NbW2Mo2 (Fmmm)

The starting structure is that of W (Im-3m), with 1/5 of the W replaced by Nb and 2/5 of the W replaced by Mo in one ordered arrangement.

Structure relaxed by PBEsol in the program GPAW. Relaxed separately: the machine-learned potential MACE-MPA-0.

Computing times, on virtual CPUs of a shared server
Method | k-points | One run
PBEsol (GPAW) | 15×15×15 | 25 min on 8 CPUs
MACE-MPA-0 | n/a | under 1 s on 1 CPU
One run is the wall time to compute the 5-atom cell from scratch, at fixed geometry with those k-points, plus any analysis of its bands, orbitals and charges, which differs between methods.

The density of states is a broadened average over interpolated bands, and can be 20% or more from the value at the Fermi level itself.

The crystal is orthorhombic (Fmmm). Its primitive cell in extended XYZ format, in Å:
5
Lattice="0 2.2406 11.1748 1.5816 0 11.1748 1.5816 2.2406 0" pbc="T T T"
Nb 0 0 0
Mo 1.582 2.241 8.893
Mo 1.582 2.241 13.457
W 1.582 2.241 17.87
W 1.582 2.241 4.48

At 0 K, MACE-MPA-0 finds no imaginary vibration in a supercell of 20 atoms.

Formation energy (eV/atom): PBEsol gives −0.044, MACE-MPA-0 gives −0.061
Volume per atom (Å³): PBEsol gives 15.84, MACE-MPA-0 gives 16.27
Bulk modulus (GPa): MACE-MPA-0 gives 311
Density of states at E_F (states/eV per atom): PBEsol gives 0.48

It has no band gap in PBEsol, and the states at the Fermi level are mainly Mo d and W d.